Computed properties of Sc4Ag4AlGa3 (Imm2)

This crystal was derived from ScAgGa (P-6m2) by replacing 25% of the Ga by Al in an ordered pattern.

How was it computed?
The DFT code relaxed the cell in r2SCAN, with the DFT code's soft PAW datasets, plane waves to 500 eV, Gaussian smearing of 0.1 eV. A copy was also relaxed with the hybrid HSE06, PBEsol and the machine-learned potential MACE-MPA-0.

Computing times, on virtual CPUs of a shared AMD EPYC server
Method | k-points | One run
r2SCAN | 8×8×8 | 2.6 min on 2 CPUs
PBEsol | 8×8×8 | 3 min on 1 CPU
r2SCAN+rVV10 | 8×8×8 | 86 s on 2 CPUs
HSE06 | 8×8×8 | 1.7 min on 16 CPUs
MACE-MPA-0 | n/a | under 1 s on 1 CPU
One run is the wall time to compute the 12-atom cell from scratch, at fixed geometry with those k-points, plus any analysis of its bands, orbitals and charges, which differs between methods.

HSE06 tends to make a metal's bands too wide and its moments too large, so a GGA is often nearer to measurement. The density of states is a broadened average over interpolated bands, and can be 20% or more from the value at the Fermi level itself.

Where are the atoms?
The crystal is orthorhombic, Imm2 (No. 44), with a = 4.478 Å, b = 12.788 Å, c = 7.749 Å. Its sites are Sc 4d (0, 0.3744, 0.004), 4d (0, 0.1254, 0.995); Al 2a (0, 0, 0.332); Ga 4d (0, 0.2430, 0.333), 2b (0, 1/2, 0.335); Ag 2a (0, 0, 0.665), 4d (0, 0.2526, 2/3), 2b (1/2, 0, 0.168).

What is known of its stability?
At 0 K, r2SCAN finds it unstable, with imaginary vibration at the zone centre (down to 76i cm⁻¹).

What does the calculation predict?
Property | r2SCAN | HSE06 | PBEsol | MACE-MPA-0
Formation energy (eV/atom) | −0.462 | −0.462 | −0.474 | −0.432
Volume per atom (Å³) | 18.49 | 18.72 | 17.98 | 18.91
Density of states within 0.4 eV of E_F (states/eV per atom) | 0.61 | 0.49 | 0.66 | n/a

It has no band gap in r2SCAN, and the states at the Fermi level are mainly Sc d. It has none in HSE06 either.